Relaxed structures: Sc2InAlN4

In Sc2InAlN4, one Al atom in 6 was replaced by Mg or Zn. All runs used one cell of 48 atoms, in which the atoms and the lattice relaxed.

Sc2InAlN4 (Cmmm), relaxed in r2SCAN+SOC:
{"group": "Cmmm", "cell": {"a": 6.284, "b": 8.917, "c": 3.124}, "sites": [["Al", "2c", 0, 0.5, 0.5], ["In", "2d", 0, 0, 0.5], ["N", "4g", 0.2259, 0.5, 0], ["N", "4j", 0, 0.259, 0.5], ["Sc", "4e", 0.25, 0.25, 0]]}

Mg substituting for Al in Sc2InAlN4 (Cmmm), 1 in 6, relaxed in r2SCAN:
{"group": "C2/m", "cell": {"a": 14.043, "b": 8.945, "c": 8.883, "beta": 108.31}, "sites": [["Al", "2a", 0, 0, 0], ["Al", "4i", 0.1673, 0.5, 0.3331], ["Al", "4i", 0.1675, 0, 0.8341], ["In", "2b", 0, 0.5, 0], ["In", "2c", 0, 0, 0.5], ["In", "4i", 0.1656, 0, 0.3332], ["In", "4i", 0.166, 0.5, 0.8316], ["Mg", "2d", 0, 0.5, 0.5], ["N", "4g", 0, 0.2365, 0], ["N", "4h", 0, 0.2496, 0.5], ["N", "4i", 0.0072, 0, 0.7685], ["N", "4i", 0.0085, 0.5, 0.2529], ["N", "4i", 0.1599, 0, 0.0671], ["N", "4i", 0.1674, 0.5, 0.5713], ["N", "4i", 0.1759, 0, 0.6022], ["N", "4i", 0.1764, 0.5, 0.0978], ["N", "8j", 0.1661, 0.2614, 0.3328], ["N", "8j", 0.1665, 0.2408, 0.8332], ["Sc", "8j", 0.0002, 0.25, 0.2496], ["Sc", "8j", 0.1665, 0.2498, 0.0831], ["Sc", "8j", 0.1667, 0.2502, 0.5832]]}

Mg substituting for Al in Sc2InAlN4 (Cmmm), 1 in 6, relaxed in PBEsol:
{"group": "C2/m", "cell": {"a": 13.978, "b": 8.922, "c": 8.846, "beta": 108.3}, "sites": [["Al", "2a", 0, 0, 0], ["Al", "4i", 0.1671, 0, 0.8339], ["Al", "4i", 0.1672, 0.5, 0.3329], ["In", "2b", 0, 0.5, 0], ["In", "2c", 0, 0, 0.5], ["In", "4i", 0.1655, 0, 0.3333], ["In", "4i", 0.166, 0.5, 0.8316], ["Mg", "2d", 0, 0.5, 0.5], ["N", "4g", 0, 0.2368, 0], ["N", "4h", 0, 0.2501, 0.5], ["N", "4i", 0.0078, 0, 0.769], ["N", "4i", 0.009, 0.5, 0.2536], ["N", "4i", 0.1595, 0, 0.0663], ["N", "4i", 0.1671, 0.5, 0.5703], ["N", "4i", 0.1761, 0, 0.6028], ["N", "4i", 0.1768, 0.5, 0.0987], ["N", "8j", 0.1661, 0.261, 0.3328], ["N", "8j", 0.1665, 0.2412, 0.8332], ["Sc", "8j", 0.0002, 0.2502, 0.2496], ["Sc", "8j", 0.1665, 0.2499, 0.0831], ["Sc", "8j", 0.1667, 0.2503, 0.5832]]}

Mg substituting for Al in Sc2InAlN4 (Cmmm), 1 in 6, relaxed in r2SCAN+SOC:
{"group": "C2/m", "cell": {"a": 14.042, "b": 8.944, "c": 8.884, "beta": 108.3}, "sites": [["Al", "2a", 0, 0, 0], ["Al", "4i", 0.1673, 0.5, 0.333], ["Al", "4i", 0.1675, 0, 0.8341], ["In", "2b", 0, 0.5, 0], ["In", "2c", 0, 0, 0.5], ["In", "4i", 0.1656, 0, 0.3332], ["In", "4i", 0.166, 0.5, 0.8316], ["Mg", "2d", 0, 0.5, 0.5], ["N", "4g", 0, 0.2365, 0], ["N", "4h", 0, 0.2496, 0.5], ["N", "4i", 0.0073, 0, 0.7685], ["N", "4i", 0.0085, 0.5, 0.2529], ["N", "4i", 0.1599, 0, 0.0671], ["N", "4i", 0.1674, 0.5, 0.5713], ["N", "4i", 0.1759, 0, 0.6022], ["N", "4i", 0.1764, 0.5, 0.0978], ["N", "8j", 0.1661, 0.2613, 0.3328], ["N", "8j", 0.1665, 0.2408, 0.8332], ["Sc", "8j", 0.0002, 0.25, 0.2496], ["Sc", "8j", 0.1665, 0.2498, 0.0831], ["Sc", "8j", 0.1667, 0.2502, 0.5833]]}

Mg substituting for Al in Sc2InAlN4 (Cmmm), 1 in 6, relaxed in HSE06:
{"group": "C2/m", "cell": {"a": 14.012, "b": 8.916, "c": 8.868, "beta": 108.29}, "sites": [["Al", "2a", 0, 0, 0], ["Al", "4i", 0.1672, 0.5, 0.333], ["Al", "4i", 0.1675, 0, 0.8341], ["In", "2b", 0, 0.5, 0], ["In", "2c", 0, 0, 0.5], ["In", "4i", 0.1657, 0, 0.3332], ["In", "4i", 0.166, 0.5, 0.8317], ["Mg", "2d", 0, 0.5, 0.5], ["N", "4g", 0, 0.2372, 0], ["N", "4h", 0, 0.2491, 0.5], ["N", "4i", 0.0071, 0, 0.7681], ["N", "4i", 0.0084, 0.5, 0.2526], ["N", "4i", 0.16, 0, 0.0673], ["N", "4i", 0.1675, 0.5, 0.5716], ["N", "4i", 0.1758, 0, 0.6018], ["N", "4i", 0.1763, 0.5, 0.0975], ["N", "8j", 0.1661, 0.2607, 0.3328], ["N", "8j", 0.1665, 0.2414, 0.8332], ["Sc", "8j", 0.0002, 0.25, 0.2495], ["Sc", "8j", 0.1666, 0.2498, 0.0831], ["Sc", "8j", 0.1667, 0.2502, 0.5833]]}

Zn substituting for Al in Sc2InAlN4 (Cmmm), 1 in 6, relaxed in r2SCAN:
{"group": "C2/m", "cell": {"a": 14.037, "b": 8.941, "c": 8.885, "beta": 108.25}, "sites": [["Al", "2a", 0, 0, 0], ["Al", "4i", 0.1671, 0, 0.8336], ["Al", "4i", 0.1678, 0.5, 0.3328], ["In", "2b", 0, 0.5, 0], ["In", "2c", 0, 0, 0.5], ["In", "4i", 0.1647, 0, 0.3328], ["In", "4i", 0.1666, 0.5, 0.8321], ["N", "4g", 0, 0.2388, 0], ["N", "4h", 0, 0.2478, 0.5], ["N", "4i", 0.0077, 0, 0.7687], ["N", "4i", 0.0092, 0.5, 0.2541], ["N", "4i", 0.159, 0, 0.0661], ["N", "4i", 0.1672, 0.5, 0.5699], ["N", "4i", 0.1754, 0, 0.6016], ["N", "4i", 0.1766, 0.5, 0.0988], ["N", "8j", 0.1662, 0.2602, 0.3329], ["N", "8j", 0.1664, 0.2425, 0.833], ["Sc", "8j", 0.0002, 0.251, 0.2499], ["Sc", "8j", 0.1666, 0.2511, 0.583], ["Sc", "8j", 0.1666, 0.2499, 0.0832], ["Zn", "2d", 0, 0.5, 0.5]]}

Zn substituting for Al in Sc2InAlN4 (Cmmm), 1 in 6, relaxed in PBEsol:
{"group": "C2/m", "cell": {"a": 13.974, "b": 8.915, "c": 8.845, "beta": 108.26}, "sites": [["Al", "2a", 0, 0, 0], ["Al", "4i", 0.1668, 0, 0.8334], ["Al", "4i", 0.1676, 0.5, 0.3329], ["In", "2b", 0, 0.5, 0], ["In", "2c", 0, 0, 0.5], ["In", "4i", 0.1646, 0, 0.3328], ["In", "4i", 0.1666, 0.5, 0.832], ["N", "4g", 0, 0.2386, 0], ["N", "4h", 0, 0.2483, 0.5], ["N", "4i", 0.0081, 0, 0.7692], ["N", "4i", 0.0093, 0.5, 0.2549], ["N", "4i", 0.1589, 0, 0.066], ["N", "4i", 0.1668, 0.5, 0.5695], ["N", "4i", 0.1757, 0, 0.6018], ["N", "4i", 0.1765, 0.5, 0.0991], ["N", "8j", 0.1662, 0.2604, 0.3329], ["N", "8j", 0.1664, 0.242, 0.833], ["Sc", "8j", 0.0002, 0.2511, 0.25], ["Sc", "8j", 0.1665, 0.2512, 0.583], ["Sc", "8j", 0.1666, 0.2499, 0.0832], ["Zn", "2d", 0, 0.5, 0.5]]}

Zn substituting for Al in Sc2InAlN4 (Cmmm), 1 in 6, relaxed in r2SCAN+SOC:
{"group": "C2/m", "cell": {"a": 14.037, "b": 8.94, "c": 8.883, "beta": 108.27}, "sites": [["Al", "2a", 0, 0, 0], ["Al", "4i", 0.1671, 0, 0.8336], ["Al", "4i", 0.1678, 0.5, 0.3329], ["In", "2b", 0, 0.5, 0], ["In", "2c", 0, 0, 0.5], ["In", "4i", 0.1646, 0, 0.3327], ["In", "4i", 0.1666, 0.5, 0.8321], ["N", "4g", 0, 0.2384, 0], ["N", "4h", 0, 0.2481, 0.5], ["N", "4i", 0.0076, 0, 0.7684], ["N", "4i", 0.009, 0.5, 0.2538], ["N", "4i", 0.1592, 0, 0.0665], ["N", "4i", 0.1675, 0.5, 0.5704], ["N", "4i", 0.1753, 0, 0.6015], ["N", "4i", 0.1764, 0.5, 0.0984], ["N", "8j", 0.1662, 0.2607, 0.3329], ["N", "8j", 0.1664, 0.242, 0.833], ["Sc", "8j", 0.0002, 0.251, 0.2499], ["Sc", "8j", 0.1666, 0.2499, 0.0832], ["Sc", "8j", 0.1666, 0.2511, 0.5831], ["Zn", "2d", 0, 0.5, 0.5]]}

Zn substituting for Al in Sc2InAlN4 (Cmmm), 1 in 6, relaxed in HSE06:
{"group": "C2/m", "cell": {"a": 14.009, "b": 8.916, "c": 8.86, "beta": 108.22}, "sites": [["Al", "2a", 0, 0, 0], ["Al", "4i", 0.1672, 0, 0.8335], ["Al", "4i", 0.1681, 0.5, 0.333], ["In", "2b", 0, 0.5, 0], ["In", "2c", 0, 0, 0.5], ["In", "4i", 0.1647, 0, 0.3329], ["In", "4i", 0.1669, 0.5, 0.8324], ["N", "4g", 0, 0.2398, 0], ["N", "4h", 0, 0.2471, 0.5], ["N", "4i", 0.0075, 0, 0.7684], ["N", "4i", 0.009, 0.5, 0.2538], ["N", "4i", 0.159, 0, 0.0665], ["N", "4i", 0.1675, 0.5, 0.5706], ["N", "4i", 0.1754, 0, 0.601], ["N", "4i", 0.1762, 0.5, 0.0981], ["N", "8j", 0.1661, 0.2597, 0.3329], ["N", "8j", 0.1665, 0.2429, 0.8329], ["Sc", "8j", 0.0001, 0.2506, 0.2499], ["Sc", "8j", 0.1666, 0.25, 0.0832], ["Sc", "8j", 0.1667, 0.2508, 0.5831], ["Zn", "2d", 0, 0.5, 0.5]]}
